Tetragonal Cs2Ca2AsSb from first principles

The starting structure is a calculated one from the Open Quantum Materials Database.

Method
The geometry is from r2SCAN (VASP, 450 eV cutoff) under symmetry constraints. Values from PBEsol (VASP) follow a separate relaxation.

Computing times, on virtual CPUs of a shared Intel Xeon server
Method | k-points | One run
r2SCAN (VASP) | 5×5×3 | not given
PBEsol (VASP) | 5×5×3 | not given
SCAN (GPAW) | 5×5×3 | 6.2 min on 2 CPUs
mBEEF (VASP) | 5×5×3 | not given
DD-r2SCANH (VASP) | 3×3×2 | not given
HSE06 (VASP) | 3×3×2 | not given
One run is the wall time to compute the 6-atom cell from scratch, at fixed geometry with those k-points, plus any analysis of its bands, orbitals and charges, which differs between methods. One run of DD-r2SCANH (VASP) leaves out the run for its permittivity.

Spin-orbit coupling is left out of the properties listed below, though the crystal holds Sb. For the thermal conductivity, force constants were fitted to randomly displaced supercells, with k-meshes of their own, for the phonons' Boltzmann equation with three-phonon, four-phonon and isotope scattering. The crystal is perfect, ordered and at its 0 K volume, and conduction and scattering by electrons are left out. With r2SCAN or PBEsol, half of about 90 measured crystals came within a fifth and nine in ten within a factor of 2, not counting the softest and most anharmonic, for which no value is given. Heat that tunnels between modes is added, by Wigner's formula. Where no program gave Born charges under r2SCAN, PBEsol's were used, which in eleven tests changed a value by up to 4%. A random alloy can conduct several times less than an ordered one, and tens of times less if its masses differ widely. A learned potential lacks long-range dipole forces, and is typically 10 to 25% from DFT.

Structure
The crystal is tetragonal (P4mm). Its primitive cell in extended XYZ format, in Å:
6
Lattice="5.3162 0 0 0 5.3162 0 0 0 8.6032" pbc="T T T"
Ca 2.658 0 5.569
Ca 0 2.658 5.569
As 2.658 2.658 6.966
Sb 0 0 3.865
Cs 0 0 0.019
Cs 2.658 2.658 2.269

Properties
Method | Band gap (eV) | Formation energy (eV/atom) | Volume per atom (Å³) | Mean lattice thermal conductivity at 300 K (W/(m K))
r2SCAN | 2.04 | −1.035 | 40.52 | 1.20
PBEsol | 1.63 | −0.851 | 38.84 | 1.08

In r2SCAN the gap is nearly direct; the valence edge is mainly As p and Sb p; the conduction edge is mainly Sb s, As s and Cs s. The hybrid DD-r2SCANH in the program VASP disagrees on the band gap, giving 2.69 eV.

Stability
At 0 K, r2SCAN finds no imaginary vibration at the zone centre.